Relaxed structures: CdSnP2

In CdSnP2, a fraction x of the Sn atoms was replaced by Pb. Every composition used one cell of 8 atoms with 2 of these sites, and the atoms and the lattice relaxed.

CdSnP2 (I-42d), relaxed in PBEsol+D3 (GPAW):
{"group": "I-42d", "cell": {"a": 5.832, "c": 11.48}, "sites": [["Cd", "4a", 0, 0, 0], ["P", "8d", 0.2469, 0.75, 0.625], ["Sn", "4b", 0, 0, 0.5]]}

CdSnP2 (I-42d), relaxed in LAK (VASP):
{"group": "I-42d", "cell": {"a": 6.028, "c": 11.752}, "sites": [["Cd", "4a", 0, 0, 0], ["P", "8d", 0.2381, 0.75, 0.625], ["Sn", "4b", 0, 0, 0.5]]}

CdSnP2 (I-42d), relaxed in MS1 (VASP):
{"group": "I-42d", "cell": {"a": 5.954, "c": 11.644}, "sites": [["Cd", "4a", 0, 0, 0], ["P", "8d", 0.2421, 0.75, 0.625], ["Sn", "4b", 0, 0, 0.5]]}

CdSnP2 (I-42d), relaxed in HSEsol (VASP):
{"group": "I-42d", "cell": {"a": 5.874, "c": 11.492}, "sites": [["Cd", "4a", 0, 0, 0], ["P", "8d", 0.2421, 0.75, 0.625], ["Sn", "4b", 0, 0, 0.5]]}

CdSnP2 (I-42d), relaxed in optB88-vdW (SIESTA):
{"group": "I-42d", "cell": {"a": 6.01, "c": 11.826}, "sites": [["Cd", "4a", 0, 0, 0], ["P", "8d", 0.2464, 0.75, 0.625], ["Sn", "4b", 0, 0, 0.5]]}

Cd2SnPbP4 (I-4), relaxed in PBEsol (VASP):
{"group": "I-4", "cell": {"a": 5.93, "c": 11.745}, "sites": [["Cd", "2a", 0, 0, 0], ["Cd", "2c", 0, 0.5, 0.25], ["P", "8g", 0.2429, 0.2523, 0.3781], ["Pb", "2d", 0, 0.5, 0.75], ["Sn", "2b", 0, 0, 0.5]]}

Cd2SnPbP4 (I-4), relaxed in PBEsol+D3 (GPAW):
{"group": "I-4", "cell": {"a": 5.864, "c": 11.646}, "sites": [["Cd", "2a", 0, 0, 0], ["Cd", "2c", 0, 0.5, 0.25], ["P", "8g", 0.2433, 0.2536, 0.3779], ["Pb", "2d", 0, 0.5, 0.75], ["Sn", "2b", 0, 0, 0.5]]}

Cd2SnPbP4 (I-4), relaxed in LAK (VASP):
{"group": "I-4", "cell": {"a": 6.074, "c": 11.962}, "sites": [["Cd", "2a", 0, 0, 0], ["Cd", "2c", 0, 0.5, 0.25], ["P", "8g", 0.2419, 0.2458, 0.3785], ["Pb", "2d", 0, 0.5, 0.75], ["Sn", "2b", 0, 0, 0.5]]}

Cd2SnPbP4 (I-4), relaxed in MS1 (VASP):
{"group": "I-4", "cell": {"a": 5.99, "c": 11.831}, "sites": [["Cd", "2a", 0, 0, 0], ["Cd", "2c", 0, 0.5, 0.25], ["P", "8g", 0.2431, 0.2488, 0.378], ["Pb", "2d", 0, 0.5, 0.75], ["Sn", "2b", 0, 0, 0.5]]}

Cd2SnPbP4 (I-4), relaxed in HSE06 (VASP):
{"group": "I-4", "cell": {"a": 5.969, "c": 11.757}, "sites": [["Cd", "2a", 0, 0, 0], ["Cd", "2c", 0, 0.5, 0.25], ["P", "8g", 0.2434, 0.2466, 0.3778], ["Pb", "2d", 0, 0.5, 0.75], ["Sn", "2b", 0, 0, 0.5]]}

Cd2SnPbP4 (I-4), relaxed in HSEsol (VASP):
{"group": "I-4", "cell": {"a": 5.909, "c": 11.656}, "sites": [["Cd", "2a", 0, 0, 0], ["Cd", "2c", 0, 0.5, 0.25], ["P", "8g", 0.2436, 0.2483, 0.3778], ["Pb", "2d", 0, 0.5, 0.75], ["Sn", "2b", 0, 0, 0.5]]}

Cd2SnPbP4 (I-4), relaxed in optB88-vdW (SIESTA):
{"group": "I-4", "cell": {"a": 6.054, "c": 12.018}, "sites": [["Cd", "2a", 0, 0, 0], ["Cd", "2c", 0, 0.5, 0.25], ["P", "8g", 0.2423, 0.2537, 0.3783], ["Pb", "2d", 0, 0.5, 0.75], ["Sn", "2b", 0, 0, 0.5]]}

CdPbP2 (I-42d), relaxed in PBEsol (VASP):
{"group": "I-42d", "cell": {"a": 5.97, "c": 11.916}, "sites": [["Cd", "4a", 0, 0, 0], ["P", "8d", 0.2409, 0.75, 0.125], ["Pb", "4b", 0, 0, 0.5]]}

CdPbP2 (I-42d), relaxed in PBEsol+D3 (GPAW):
{"group": "I-42d", "cell": {"a": 5.897, "c": 11.807}, "sites": [["Cd", "4a", 0, 0, 0], ["P", "8d", 0.2399, 0.75, 0.125], ["Pb", "4b", 0, 0, 0.5]]}

CdPbP2 (I-42d), relaxed in LAK (VASP):
{"group": "I-42d", "cell": {"a": 6.125, "c": 12.157}, "sites": [["Cd", "4a", 0, 0, 0], ["P", "8d", 0.2464, 0.75, 0.125], ["Pb", "4b", 0, 0, 0.5]]}

CdPbP2 (I-42d), relaxed in HSE06 (VASP):
{"group": "I-42d", "cell": {"a": 5.997, "c": 11.935}, "sites": [["Cd", "4a", 0, 0, 0], ["P", "8d", 0.2473, 0.75, 0.125], ["Pb", "4b", 0, 0, 0.5]]}

CdPbP2 (I-42d), relaxed in optB88-vdW (SIESTA):
{"group": "I-42d", "cell": {"a": 6.097, "c": 12.206}, "sites": [["Cd", "4a", 0, 0, 0], ["P", "8d", 0.2391, 0.75, 0.125], ["Pb", "4b", 0, 0, 0.5]]}
